Computed properties of Ca2Ag2STeF2 (P4mm)

Ca2Ag2STeF2 was modelled from Ba2Cu2STeF2 (P4mm) by replacing Cu by Li, then replacing Ba by Ca, then replacing Li by Ag.

rev-vdW-DF2: plane-wave DFT (Quantum ESPRESSO), gave the structure
HSE06: hybrid DFT (VASP), at the rev-vdW-DF2 geometry
r2SCAN+rVV10: meta-GGA DFT (VASP), relaxed for itself
HSE12s: hybrid DFT (VASP), at the rev-vdW-DF2 geometry

Computing times, on virtual CPUs of a shared Intel Xeon server
Method | k-points | One run
rev-vdW-DF2 (Quantum ESPRESSO) | 6×6×3 | 2.2 min on 8 CPUs
r2SCAN+rVV10 (VASP) | 6×6×3 | not given
HSE12s (VASP) | 3×3×2 | not given
HSE06 (VASP) | 3×3×2 | not given
One run is the wall time to compute the 8-atom cell from scratch, at fixed geometry with those k-points, plus any analysis of its bands, orbitals and charges, which differs between methods.

Spin-orbit coupling is left out of the properties listed below, though the crystal holds Te. The formation energy's elemental references include the S8 molecule. HSE12s is a refit of the screened hybrid HSE06, with more exact exchange of half the range.

The crystal is tetragonal, P4mm (No. 99), with a = 4.026 Å, c = 9.244 Å. Its sites are F 2c (0, 1/2, 0.170); S 1b (1/2, 1/2, 0.898); Ag 2c (0, 1/2, 0.705); Te 1a (0, 0, 0.478); Ca 1a (0, 0, 0.030), 1b (1/2, 1/2, 0.302).

Property | Method and value
Band gap (eV) | rev-vdW-DF2 gives 0.73, HSE06 gives 1.58, r2SCAN+rVV10 gives 1.14, HSE12s gives 1.55
Formation energy (eV/atom) | rev-vdW-DF2 gives −2.041, r2SCAN+rVV10 gives −2.172
Volume per atom (Å³) | rev-vdW-DF2 gives 18.73, r2SCAN+rVV10 gives 18.66
Bulk modulus (GPa) | rev-vdW-DF2 gives 64, r2SCAN+rVV10 gives 69
Harmonic-mean electron mass (m_e) | r2SCAN+rVV10 gives 0.334
Harmonic-mean hole mass (m_e) | r2SCAN+rVV10 gives 0.66
Shear modulus (GPa) | rev-vdW-DF2 gives 29, r2SCAN+rVV10 gives 32
Debye temperature from elasticity (K) | rev-vdW-DF2 gives 287, r2SCAN+rVV10 gives 301

In rev-vdW-DF2 the gap is indirect; the valence edge is mainly Te p.

At 0 K, rev-vdW-DF2 finds no imaginary vibration at the zone centre.